Crystal record: CaMgOS (R3m)

This crystal was derived from SrMgOS (R3m; itself made from MgS by substitution) by replacing Sr by Ca.

Method
Quantum ESPRESSO relaxed the cell in PBEsol, with GBRV 1.5 ultrasoft PBEsol pseudopotentials, cutoffs of 40 Ry for the orbitals and 320 Ry for the density, and Gaussian smearing of 0.02 eV. That geometry also served for the hybrid HSE06@PBE (GPAW). A copy was also relaxed with the machine-learned potential MACE-MPA-0.

Computing times, on virtual CPUs of a shared server
Method | k-points | One run
PBEsol (Quantum ESPRESSO) | 8×8×8 | 66 s on 1 CPU
revTPSS (VASP) | 8×8×8 | not given
HSE06@PBE (GPAW) | 5×5×5 | not given
MACE-MPA-0 | n/a | under 1 s on 1 CPU
One run is the wall time to compute the 4-atom cell from scratch, at fixed geometry with those k-points, plus any analysis of its bands, orbitals and charges, which differs between methods.

A machine-learned potential finds that this structure, once disturbed, distorts and gains at least 19 meV per atom. The formation energy's elemental references include the S8 molecule.

Structure
The crystal is trigonal (R3m). Its primitive cell in extended XYZ format, in Å:
4
Lattice="1.7592 3.047 0 -1.7592 3.047 0 0 -2.0313 5.7688" pbc="T T T"
O 0 0 4.37
Mg 0 4.063 5.629
S 0 4.063 1.294
Ca 0 2.031 3.128

Ca has 3 O at 2.38 and 3 S at 2.74 Å; Mg has 3 O at 2.39 and 3 S at 2.49 Å.

Stability
At 0 K, MACE-MPA-0 finds it unstable against strain.

Properties
Property | Method and value
Band gap (eV) | PBEsol gives 2.12, HSE06@PBE gives 3.30
Formation energy (eV/atom) | PBEsol gives −2.185, MACE-MPA-0 gives −2.182
Volume per atom (Å³) | PBEsol gives 15.46, MACE-MPA-0 gives 15.93
Harmonic-mean electron mass (m_e) | PBEsol gives 0.343
Harmonic-mean hole mass (m_e) | PBEsol gives 0.58

In PBEsol the gap is direct; the valence edge is mainly S p.